Relaxed structures: Hf2S3Se

In Hf2S3Se, one Hf atom in 12 (site 4 of 4) was replaced by V, Ta or Bi. All runs used one cell of 36 atoms, in which the atoms and the lattice relaxed.

Hf2S3Se (P3m1), relaxed in r2SCAN+D3(BJ)-ATM:
{"group": "P3m1", "cell": {"a": 3.663, "c": 24.023}, "sites": [["Hf", "1b", "1/3", "2/3", 0.0009], ["Hf", "1b", "1/3", "2/3", 0.2465], ["Hf", "1b", "1/3", "2/3", 0.5021], ["Hf", "1b", "1/3", "2/3", 0.7566], ["S", "1a", 0, 0, 0.1873], ["S", "1a", 0, 0, 0.9417], ["S", "1c", "2/3", "1/3", 0.0601], ["S", "1c", "2/3", "1/3", 0.3057], ["S", "1c", "2/3", "1/3", 0.5603], ["S", "1c", "2/3", "1/3", 0.8148], ["Se", "1a", 0, 0, 0.4348], ["Se", "1a", 0, 0, 0.6893]]}

V substituting for Hf (site 4 of 4) in Hf2S3Se (P3m1), 1 in 12, spin-polarized, relaxed in r2SCAN+D3(BJ):
{"group": "P31m", "cell": {"a": 6.294, "c": 23.82}, "sites": [["Hf", "1a", 0, 0, 0.2462], ["Hf", "1a", 0, 0, 0.5031], ["Hf", "1a", 0, 0, 0.9996], ["Hf", "2b", "1/3", "2/3", 0.2463], ["Hf", "2b", "1/3", "2/3", 0.5031], ["Hf", "2b", "1/3", "2/3", 0.7582], ["Hf", "2b", "1/3", "2/3", 0.9998], ["S", "3c", 0, 0.3206, 0.8139], ["S", "3c", 0, 0.3332, 0.06], ["S", "3c", 0, 0.3333, 0.3065], ["S", "3c", 0, 0.3335, 0.5622], ["S", "3c", 0, 0.6665, 0.9396], ["S", "3c", 0, 0.6667, 0.1861], ["Se", "3c", 0, 0.6667, 0.4346], ["Se", "3c", 0, 0.6768, 0.6904], ["V", "1a", 0, 0, 0.7567]]}

V substituting for Hf (site 4 of 4) in Hf2S3Se (P3m1), 1 in 12, spin-polarized, relaxed in rVV10:
{"group": "P31m", "cell": {"a": 6.361, "c": 23.747}, "sites": [["Hf", "1a", 0, 0, 0.2461], ["Hf", "1a", 0, 0, 0.5035], ["Hf", "1a", 0, 0, 0.9998], ["Hf", "2b", "1/3", "2/3", 0.2461], ["Hf", "2b", "1/3", "2/3", 0.5033], ["Hf", "2b", "1/3", "2/3", 0.7598], ["Hf", "2b", "1/3", "2/3", 0], ["S", "3c", 0, 0.317, 0.8147], ["S", "3c", 0, 0.3331, 0.0611], ["S", "3c", 0, 0.3333, 0.3073], ["S", "3c", 0, 0.3335, 0.5635], ["S", "3c", 0, 0.6664, 0.9388], ["S", "3c", 0, 0.6667, 0.185], ["Se", "3c", 0, 0.6668, 0.4333], ["Se", "3c", 0, 0.6768, 0.6891], ["V", "1a", 0, 0, 0.7538]]}

V substituting for Hf (site 4 of 4) in Hf2S3Se (P3m1), 1 in 12, spin-polarized, relaxed in r2SCAN+D3(BJ)-ATM:
{"group": "P31m", "cell": {"a": 6.301, "c": 23.999}, "sites": [["Hf", "1a", 0, 0, 0.2462], ["Hf", "1a", 0, 0, 0.503], ["Hf", "1a", 0, 0, 0.9997], ["Hf", "2b", "1/3", "2/3", 0.2462], ["Hf", "2b", "1/3", "2/3", 0.503], ["Hf", "2b", "1/3", "2/3", 0.7582], ["Hf", "2b", "1/3", "2/3", 0.9998], ["S", "3c", 0, 0.3207, 0.8134], ["S", "3c", 0, 0.3332, 0.0595], ["S", "3c", 0, 0.3333, 0.306], ["S", "3c", 0, 0.3335, 0.5617], ["S", "3c", 0, 0.6665, 0.9401], ["S", "3c", 0, 0.6667, 0.1865], ["Se", "3c", 0, 0.6667, 0.4351], ["Se", "3c", 0, 0.6769, 0.6909], ["V", "1a", 0, 0, 0.7568]]}

Ta substituting for Hf (site 4 of 4) in Hf2S3Se (P3m1), 1 in 12, spin-polarized, relaxed in r2SCAN+D3(BJ):
{"group": "P31m", "cell": {"a": 6.297, "c": 23.857}, "sites": [["Hf", "1a", 0, 0, 0.0002], ["Hf", "1a", 0, 0, 0.2464], ["Hf", "1a", 0, 0, 0.5026], ["Hf", "2b", "1/3", "2/3", 0.0003], ["Hf", "2b", "1/3", "2/3", 0.2464], ["Hf", "2b", "1/3", "2/3", 0.5026], ["Hf", "2b", "1/3", "2/3", 0.7572], ["S", "3c", 0, 0.3229, 0.8154], ["S", "3c", 0, 0.3332, 0.0604], ["S", "3c", 0, 0.3333, 0.3065], ["S", "3c", 0, 0.3334, 0.5618], ["S", "3c", 0, 0.6665, 0.9402], ["S", "3c", 0, 0.6667, 0.1863], ["Se", "3c", 0, 0.6667, 0.4345], ["Se", "3c", 0, 0.673, 0.6889], ["Ta", "1a", 0, 0, 0.7557]]}

Ta substituting for Hf (site 4 of 4) in Hf2S3Se (P3m1), 1 in 12, spin-polarized, relaxed in rVV10:
{"group": "P31m", "cell": {"a": 6.365, "c": 23.796}, "sites": [["Hf", "1a", 0, 0, 0.0005], ["Hf", "1a", 0, 0, 0.2461], ["Hf", "1a", 0, 0, 0.5026], ["Hf", "2b", "1/3", "2/3", 0.0006], ["Hf", "2b", "1/3", "2/3", 0.2461], ["Hf", "2b", "1/3", "2/3", 0.5026], ["Hf", "2b", "1/3", "2/3", 0.7579], ["S", "3c", 0, 0.3229, 0.8168], ["S", "3c", 0, 0.3332, 0.0615], ["S", "3c", 0, 0.3333, 0.3072], ["S", "3c", 0, 0.3334, 0.5627], ["S", "3c", 0, 0.6665, 0.9395], ["S", "3c", 0, "2/3", 0.1851], ["Se", "3c", 0, 0.6667, 0.4329], ["Se", "3c", 0, 0.6726, 0.6878], ["Ta", "1a", 0, 0, 0.756]]}

Ta substituting for Hf (site 4 of 4) in Hf2S3Se (P3m1), 1 in 12, spin-polarized, relaxed in r2SCAN+D3(BJ)-ATM:
{"group": "P31m", "cell": {"a": 6.304, "c": 24.033}, "sites": [["Hf", "1a", 0, 0, 0.0003], ["Hf", "1a", 0, 0, 0.2464], ["Hf", "1a", 0, 0, 0.5025], ["Hf", "2b", "1/3", "2/3", 0.0004], ["Hf", "2b", "1/3", "2/3", 0.2464], ["Hf", "2b", "1/3", "2/3", 0.5025], ["Hf", "2b", "1/3", "2/3", 0.7572], ["S", "3c", 0, 0.323, 0.815], ["S", "3c", 0, 0.3332, 0.0599], ["S", "3c", 0, 0.3333, 0.306], ["S", "3c", 0, 0.3334, 0.5613], ["S", "3c", 0, 0.6665, 0.9407], ["S", "3c", 0, "2/3", 0.1868], ["Se", "3c", 0, 0.6667, 0.4349], ["Se", "3c", 0, 0.673, 0.6894], ["Ta", "1a", 0, 0, 0.7557]]}

Bi substituting for Hf (site 4 of 4) in Hf2S3Se (P3m1), 1 in 12, relaxed in r2SCAN+D3(BJ):
{"group": "P31m", "cell": {"a": 6.375, "c": 23.982}, "sites": [["Bi", "1a", 0, 0, 0.7461], ["Hf", "1a", 0, 0, 0.0026], ["Hf", "1a", 0, 0, 0.2462], ["Hf", "1a", 0, 0, 0.4997], ["Hf", "2b", "1/3", "2/3", 0.0027], ["Hf", "2b", "1/3", "2/3", 0.2462], ["Hf", "2b", "1/3", "2/3", 0.4998], ["Hf", "2b", "1/3", "2/3", 0.7629], ["S", "3c", 0, 0.3329, 0.5578], ["S", "3c", 0, 0.3333, 0.0616], ["S", "3c", 0, 0.3333, 0.3052], ["S", "3c", 0, 0.3443, 0.8186], ["S", "3c", 0, 0.6666, 0.9438], ["S", "3c", 0, 0.6667, 0.1873], ["Se", "3c", 0, 0.6245, 0.6871], ["Se", "3c", 0, 0.6664, 0.4327]]}

Bi substituting for Hf (site 4 of 4) in Hf2S3Se (P3m1), 1 in 12, relaxed in rVV10:
{"group": "P31m", "cell": {"a": 6.447, "c": 23.905}, "sites": [["Bi", "1a", 0, 0, 0.7448], ["Hf", "1a", 0, 0, 0.003], ["Hf", "1a", 0, 0, 0.2458], ["Hf", "1a", 0, 0, 0.4996], ["Hf", "2b", "1/3", "2/3", 0.003], ["Hf", "2b", "1/3", "2/3", 0.2458], ["Hf", "2b", "1/3", "2/3", 0.4997], ["Hf", "2b", "1/3", "2/3", 0.7644], ["S", "3c", 0, 0.3329, 0.5584], ["S", "3c", 0, 0.3333, 0.0629], ["S", "3c", 0, 0.3333, 0.3057], ["S", "3c", 0, 0.3469, 0.8206], ["S", "3c", 0, 0.6667, 0.9433], ["S", "3c", 0, 0.6667, 0.1861], ["Se", "3c", 0, 0.6206, 0.6858], ["Se", "3c", 0, 0.6665, 0.4309]]}

Bi substituting for Hf (site 4 of 4) in Hf2S3Se (P3m1), 1 in 12, relaxed in r2SCAN+D3(BJ)-ATM:
{"group": "P31m", "cell": {"a": 6.382, "c": 24.155}, "sites": [["Bi", "1a", 0, 0, 0.746], ["Hf", "1a", 0, 0, 0.0027], ["Hf", "1a", 0, 0, 0.2462], ["Hf", "1a", 0, 0, 0.4996], ["Hf", "2b", "1/3", "2/3", 0.0027], ["Hf", "2b", "1/3", "2/3", 0.2462], ["Hf", "2b", "1/3", "2/3", 0.4998], ["Hf", "2b", "1/3", "2/3", 0.7629], ["S", "3c", 0, 0.333, 0.5572], ["S", "3c", 0, 0.3333, 0.0612], ["S", "3c", 0, 0.3333, 0.3047], ["S", "3c", 0, 0.3442, 0.8182], ["S", "3c", 0, 0.6666, 0.9443], ["S", "3c", 0, 0.6667, 0.1877], ["Se", "3c", 0, 0.6242, 0.6877], ["Se", "3c", 0, 0.6665, 0.4332]]}
